Relaxed structures: Ti2HfMoC4

Films of Ti2HfMoC4 with (010) faces were cut to different thicknesses. Each has the bulk's composition, and bare surfaces. Indices refer to the conventional cell of the ordered crystal (C2/m). On the hexagonal axes of the simpler crystal in which Mo and Hf aren't told apart, (010) is of the type {11-20}. The in-plane lattice was held at the bulk's, and all atoms relaxed.

The (010) surface of Ti2HfMoC4 (C2/m), 4.6 Å film, relaxed in r2SCAN:
24
Lattice="5.4012 -0.0003 0 -1.8232 10.1674 0 0 0 16.0974" pbc="T T F"
C 4.323 1.201 6.416
C -0.745 8.966 6.416
C 2.616 3.779 6.547
Hf -0.912 5.084 6.524
C 0.962 6.388 6.547
Mo 2.701 0 6.717
Ti 0.976 2.575 6.655
Ti 2.601 7.592 6.655
Hf 0 0 8.049
C 1.822 1.318 8.049
Ti 3.604 2.55 8.049
C -0.008 3.809 8.049
Mo 1.789 5.084 8.049
C 3.586 6.358 8.049
Ti -0.026 7.617 8.049
C 1.756 8.85 8.049
Mo 2.701 0 9.38
Ti 0.976 2.575 9.442
Ti 2.601 7.592 9.442
C 2.616 3.779 9.55
C 0.962 6.388 9.55
Hf -0.912 5.084 9.573
C 4.323 1.201 9.682
C -0.745 8.966 9.682

The (010) surface of Ti2HfMoC4 (C2/m), 4.6 Å film, relaxed in PBEsol:
24
Lattice="5.364 -0.0002 0 -1.8105 10.0888 0 0 0 16.0974" pbc="T T F"
C 4.31 1.219 6.434
C -0.756 8.869 6.434
Hf -0.905 5.044 6.525
C 2.592 3.753 6.556
C 0.961 6.336 6.556
Mo 2.682 0 6.714
Ti 0.947 2.537 6.659
Ti 2.607 7.551 6.659
Hf 0 0 8.049
C 1.815 1.302 8.049
Ti 3.575 2.534 8.049
C -0.008 3.779 8.049
Mo 1.777 5.044 8.049
C 3.561 6.31 8.049
Ti -0.022 7.554 8.049
C 1.738 8.787 8.049
Mo 2.682 0 9.384
Ti 0.947 2.537 9.438
Ti 2.607 7.551 9.438
C 2.592 3.753 9.542
C 0.961 6.336 9.542
Hf -0.905 5.044 9.572
C 4.31 1.219 9.664
C -0.756 8.869 9.664

The (010) surface of Ti2HfMoC4 (C2/m), 6.2 Å film, relaxed in r2SCAN:
32
Lattice="5.4012 -0.0003 0 -1.8232 10.1674 0 0 0 17.646" pbc="T T F"
Hf -0.912 5.084 6.444
C 4.306 1.188 6.503
C 2.609 3.779 6.525
C 0.969 6.388 6.525
C -0.728 8.979 6.503
Ti 0.939 2.542 6.667
Ti 2.639 7.625 6.667
Mo 2.701 0 6.876
C -0.011 3.794 7.905
Mo 1.789 5.084 7.864
C 3.589 6.373 7.905
Hf 0 0 8.048
Ti 3.587 2.558 7.951
Ti -0.009 7.609 7.951
C 1.783 1.35 8.063
C 1.795 8.817 8.063
C 2.706 3.733 9.583
Hf -0.912 5.084 9.598
C 0.872 6.434 9.583
C 4.501 1.29 9.741
Ti 0.903 2.525 9.695
Ti 2.675 7.642 9.695
C -0.923 8.877 9.741
Mo 2.701 0 9.782
Mo 1.789 5.084 10.77
Ti 3.551 2.541 10.979
Ti 0.027 7.626 10.979
C 1.88 1.304 11.122
C 0.184 3.895 11.143
C 3.394 6.272 11.143
C 1.698 8.863 11.122
Hf 0 0 11.202

The (010) surface of Ti2HfMoC4 (C2/m), 6.2 Å film, relaxed in PBEsol:
32
Lattice="5.364 -0.0002 0 -1.8105 10.0888 0 0 0 17.646" pbc="T T F"
C 4.283 1.188 6.5
C 2.597 3.745 6.54
Hf -0.905 5.044 6.466
C 0.957 6.343 6.54
C -0.729 8.901 6.5
Ti 0.936 2.521 6.679
Ti 2.618 7.568 6.679
Mo 2.682 0 6.868
C -0.007 3.759 7.933
Mo 1.777 5.044 7.895
C 3.56 6.329 7.933
Hf 0 0 8.049
Ti 3.569 2.536 7.974
Ti -0.016 7.552 7.974
C 1.782 1.333 8.075
C 1.772 8.756 8.075
C 2.677 3.712 9.571
Hf -0.905 5.044 9.597
C 0.877 6.377 9.571
C 4.465 1.285 9.713
Ti 0.889 2.508 9.672
Ti 2.664 7.581 9.672
C -0.912 8.804 9.713
Mo 2.682 0 9.751
Mo 1.777 5.044 10.778
Ti 3.523 2.523 10.967
Ti 0.031 7.565 10.967
C 1.862 1.299 11.106
C 0.176 3.856 11.146
C 3.378 6.232 11.146
C 1.692 8.79 11.106
Hf 0 0 11.18

The (010) surface of Ti2HfMoC4 (C2/m), 7.7 Å film, relaxed in r2SCAN:
40
Lattice="5.4012 -0.0003 0 -1.8232 10.1674 0 0 0 19.1947" pbc="T T F"
C 4.305 1.2 6.419
C -0.727 8.967 6.419
Hf -0.912 5.084 6.495
C 2.61 3.791 6.558
C 0.968 6.376 6.558
Ti 0.967 2.544 6.665
Ti 2.611 7.623 6.665
Mo 2.701 0 6.778
C 0.005 3.785 7.948
Mo 1.789 5.084 7.902
C 3.573 6.382 7.948
Hf 0 0 7.999
C 1.821 1.312 8.041
Ti 3.603 2.547 8.026
Ti -0.025 7.62 8.026
C 1.757 8.855 8.041
Mo 2.701 0 9.597
C 4.479 1.303 9.597
Ti 0.91 2.569 9.597
C 2.676 3.764 9.597
Hf -0.912 5.084 9.597
C 0.902 6.403 9.597
Ti 2.668 7.598 9.597
C -0.901 8.864 9.597
Hf 0 0 11.195
C 1.821 1.312 11.154
Ti 3.603 2.547 11.169
C 0.005 3.785 11.247
C 3.573 6.382 11.247
Ti -0.025 7.62 11.169
C 1.757 8.855 11.154
Mo 1.789 5.084 11.293
Mo 2.701 0 12.417
Ti 0.967 2.544 12.529
Ti 2.611 7.623 12.529
C 2.61 3.791 12.637
C 0.968 6.376 12.637
Hf -0.912 5.084 12.7
C 4.305 1.2 12.776
C -0.727 8.967 12.776

The (010) surface of Ti2HfMoC4 (C2/m), 7.7 Å film, relaxed in PBEsol:
40
Lattice="5.364 -0.0002 0 -1.8105 10.0888 0 0 0 19.1947" pbc="T T F"
C 4.287 1.206 6.439
C -0.734 8.883 6.439
Hf -0.905 5.044 6.512
C 2.593 3.757 6.576
C 0.96 6.331 6.576
Ti 0.951 2.52 6.681
Ti 2.603 7.569 6.681
Mo 2.682 0 6.788
Mo 1.777 5.044 7.941
Hf 0 0 8.012
Ti 3.577 2.532 8.037
C 0.004 3.755 7.968
C 3.549 6.334 7.968
Ti -0.024 7.557 8.037
C 1.811 1.302 8.057
C 1.742 8.786 8.057
Mo 2.682 0 9.597
C 4.445 1.297 9.597
Ti 0.897 2.544 9.597
C 2.65 3.74 9.597
Hf -0.905 5.044 9.597
C 0.903 6.348 9.597
Ti 2.656 7.544 9.597
C -0.892 8.792 9.597
C 1.811 1.302 11.138
C 1.742 8.786 11.138
Hf 0 0 11.183
Ti 3.577 2.532 11.158
C 0.004 3.755 11.226
C 3.549 6.334 11.226
Ti -0.024 7.557 11.158
Mo 1.777 5.044 11.253
Mo 2.682 0 12.406
Ti 0.951 2.52 12.514
Ti 2.603 7.569 12.514
C 2.593 3.757 12.619
C 0.96 6.331 12.619
Hf -0.905 5.044 12.682
C 4.287 1.206 12.756
C -0.734 8.883 12.756
